Relaxed structures: Pb3HfNb2O9

Biaxial strain was applied to Pb3HfNb2O9 in the (001) plane. Positive strain is tensile. The atoms and the rest of the lattice relaxed, so that the only stress is the imposed one.

Pb3HfNb2O9 (Cmmm), -1% biaxial strain in the (001) plane, relaxed in PBEsol (VASP):
{"group": "Cmmm", "cell": {"a": 5.709, "b": 16.993, "c": 4.085}, "sites": [["Hf", "2c", 0, 0.5, 0.5], ["Nb", "4j", 0, 0.1692, 0.5], ["O", "2b", 0, 0.5, 0], ["O", "4f", 0.25, 0.25, 0.5], ["O", "4i", 0, 0.1677, 0], ["O", "8q", 0.248, 0.0855, 0.5], ["Pb", "2a", 0, 0, 0], ["Pb", "4i", 0, 0.3359, 0]]}

Pb3HfNb2O9 (Cmmm), -2% biaxial strain in the (001) plane, relaxed in PBEsol (VASP):
{"group": "Cmmm", "cell": {"a": 5.651, "b": 16.821, "c": 4.113}, "sites": [["Hf", "2c", 0, 0.5, 0.5], ["Nb", "4j", 0, 0.169, 0.5], ["O", "2b", 0, 0.5, 0], ["O", "4f", 0.25, 0.25, 0.5], ["O", "4i", 0, 0.1676, 0], ["O", "8q", 0.2479, 0.0854, 0.5], ["Pb", "2a", 0, 0, 0], ["Pb", "4i", 0, 0.3356, 0]]}

Pb3HfNb2O9 (Cmmm), -2% biaxial strain in the (001) plane, relaxed in WC (SIESTA):
{"group": "Cmmm", "cell": {"a": 5.666, "b": 16.877, "c": 4.124}, "sites": [["Hf", "2c", 0, 0.5, 0.5], ["Nb", "4j", 0, 0.1688, 0.5], ["O", "2b", 0, 0.5, 0], ["O", "4f", 0.25, 0.25, 0.5], ["O", "4i", 0, 0.1675, 0], ["O", "8q", 0.248, 0.0853, 0.5], ["Pb", "2a", 0, 0, 0], ["Pb", "4i", 0, 0.3352, 0]]}

Pb3HfNb2O9 (Cmmm), -3% biaxial strain in the (001) plane, relaxed in PBEsol (VASP):
{"group": "Cmmm", "cell": {"a": 5.593, "b": 16.649, "c": 4.142}, "sites": [["Hf", "2c", 0, 0.5, 0.5], ["Nb", "4j", 0, 0.1688, 0.5], ["O", "2b", 0, 0.5, 0], ["O", "4f", 0.25, 0.25, 0.5], ["O", "4i", 0, 0.1674, 0], ["O", "8q", 0.2478, 0.0854, 0.5], ["Pb", "2a", 0, 0, 0], ["Pb", "4i", 0, 0.3353, 0]]}

Pb3HfNb2O9 (Cmmm), -3% biaxial strain in the (001) plane, relaxed in WC (SIESTA):
{"group": "Cmmm", "cell": {"a": 5.608, "b": 16.705, "c": 4.154}, "sites": [["Hf", "2c", 0, 0.5, 0.5], ["Nb", "4j", 0, 0.1687, 0.5], ["O", "2b", 0, 0.5, 0], ["O", "4f", 0.25, 0.25, 0.5], ["O", "4i", 0, 0.1674, 0], ["O", "8q", 0.2479, 0.0852, 0.5], ["Pb", "2a", 0, 0, 0], ["Pb", "4i", 0, 0.335, 0]]}

Pb3HfNb2O9 (Cmmm), -3% biaxial strain in the (001) plane, other dimensions held, relaxed in PBEsol (VASP):
{"group": "Cmmm", "cell": {"a": 5.593, "b": 16.649, "c": 4.06}, "sites": [["Hf", "2c", 0, 0.5, 0.5], ["Nb", "4j", 0, 0.1689, 0.5], ["O", "2b", 0, 0.5, 0], ["O", "4f", 0.25, 0.25, 0.5], ["O", "4i", 0, 0.1674, 0], ["O", "8q", 0.2479, 0.0854, 0.5], ["Pb", "2a", 0, 0, 0], ["Pb", "4i", 0, 0.3354, 0]]}

Pb3HfNb2O9 (Cmmm), -3% biaxial strain in the (001) plane, other dimensions held, relaxed in WC (SIESTA):
{"group": "Cmmm", "cell": {"a": 5.608, "b": 16.705, "c": 4.071}, "sites": [["Hf", "2c", 0, 0.5, 0.5], ["Nb", "4j", 0, 0.1688, 0.5], ["O", "2b", 0, 0.5, 0], ["O", "4f", 0.25, 0.25, 0.5], ["O", "4i", 0, 0.1674, 0], ["O", "8q", 0.248, 0.0852, 0.5], ["Pb", "2a", 0, 0, 0], ["Pb", "4i", 0, 0.335, 0]]}
